Relaxed structures: Mg3Al

In Mg3Al, a fraction x of the Mg atoms was replaced by Au. Every composition used one cell of 8 atoms with 6 of these sites, and the atoms and the lattice relaxed.

Mg3Al (Fmmm), relaxed in r2SCAN (VASP):
{"group": "Fmmm", "cell": {"a": 6.179, "b": 6.181, "c": 8.619}, "sites": [["Al", "4b", 0, 0, 0.5], ["Mg", "4a", 0, 0, 0], ["Mg", "8f", 0.25, 0.25, 0.25]]}

Mg3Al (Fmmm), relaxed in optPBE-vdW (VASP):
{"group": "Fmmm", "cell": {"a": 6.216, "b": 6.226, "c": 8.729}, "sites": [["Al", "4b", 0, 0, 0.5], ["Mg", "4a", 0, 0, 0], ["Mg", "8f", 0.25, 0.25, 0.25]]}

Mg2AuAl (Fmmm), relaxed in r2SCAN (VASP):
{"group": "Fmmm", "cell": {"a": 5.796, "b": 5.837, "c": 8.35}, "sites": [["Al", "4b", 0, 0, 0.5], ["Au", "4a", 0, 0, 0], ["Mg", "8f", 0.25, 0.25, 0.25]]}

Mg2AuAl (Fmmm), relaxed in PBEsol (GPAW) (doubtful: it relaxed to a cell whose proportions differ from the given one's by over 8%):
{"group": "Fmmm", "cell": {"a": 5.825, "b": 5.842, "c": 8.312}, "sites": [["Al", "4b", 0, 0, 0.5], ["Au", "4a", 0, 0, 0], ["Mg", "8f", 0.25, 0.25, 0.25]]}

Mg2AuAl (Fmmm), relaxed in optPBE-vdW (VASP):
{"group": "Fmmm", "cell": {"a": 5.978, "b": 5.979, "c": 8.236}, "sites": [["Al", "4b", 0, 0, 0.5], ["Au", "4a", 0, 0, 0], ["Mg", "8f", 0.25, 0.25, 0.25]]}

MgAu2Al (I4/mmm), relaxed in r2SCAN (VASP):
{"group": "I4/mmm", "cell": {"a": 4.601, "c": 6.276}, "sites": [["Al", "2b", 0, 0, 0.5], ["Au", "4d", 0, 0.5, 0.25], ["Mg", "2a", 0, 0, 0]]}

MgAu2Al (I4/mmm), relaxed in PBEsol (GPAW) (doubtful: it relaxed to a cell whose proportions differ from the given one's by over 8%):
{"group": "I4/mmm", "cell": {"a": 4.592, "c": 6.282}, "sites": [["Al", "2b", 0, 0, 0.5], ["Au", "4d", 0, 0.5, 0.25], ["Mg", "2a", 0, 0, 0]]}

MgAu2Al (I4/mmm), relaxed in optPBE-vdW (VASP):
{"group": "I4/mmm", "cell": {"a": 4.638, "c": 6.445}, "sites": [["Al", "2b", 0, 0, 0.5], ["Au", "4d", 0, 0.5, 0.25], ["Mg", "2a", 0, 0, 0]]}

MgAu5Al2 (Cmmm), unstable to distortion according to a learned potential, relaxed in PBEsol (GPAW) (doubtful: it relaxed to a cell whose proportions differ from the given one's by over 8%):
{"group": "Cmmm", "cell": {"a": 6.341, "b": 6.527, "c": 6.405}, "sites": [["Al", "2b", 0, 0.5, 0], ["Al", "2d", 0, 0, 0.5], ["Au", "2a", 0, 0, 0], ["Au", "8m", 0.25, 0.25, 0.2626], ["Mg", "2c", 0, 0.5, 0.5]]}

MgAu5Al2 (Cmmm), unstable to distortion according to a learned potential, relaxed in optPBE-vdW (VASP):
{"group": "Cmmm", "cell": {"a": 6.455, "b": 6.642, "c": 6.492}, "sites": [["Al", "2b", 0, 0.5, 0], ["Al", "2d", 0, 0, 0.5], ["Au", "2a", 0, 0, 0], ["Au", "8m", 0.25, 0.25, 0.2646], ["Mg", "2c", 0, 0.5, 0.5]]}

Au3Al (Fmmm), relaxed in r2SCAN (VASP):
{"group": "Fmmm", "cell": {"a": 5.664, "b": 5.673, "c": 8.329}, "sites": [["Al", "4b", 0, 0, 0.5], ["Au", "4a", 0, 0, 0], ["Au", "8f", 0.25, 0.25, 0.25]]}

Au3Al (Fmmm), relaxed in PBEsol (GPAW) (doubtful: it relaxed to a cell whose proportions differ from the given one's by over 8%):
{"group": "Fmmm", "cell": {"a": 5.646, "b": 5.658, "c": 8.317}, "sites": [["Al", "4b", 0, 0, 0.5], ["Au", "4a", 0, 0, 0], ["Au", "8f", 0.25, 0.25, 0.25]]}

Au3Al (Fmmm), relaxed in optPBE-vdW (VASP):
{"group": "Fmmm", "cell": {"a": 5.744, "b": 5.752, "c": 8.453}, "sites": [["Al", "4b", 0, 0, 0.5], ["Au", "4a", 0, 0, 0], ["Au", "8f", 0.25, 0.25, 0.25]]}
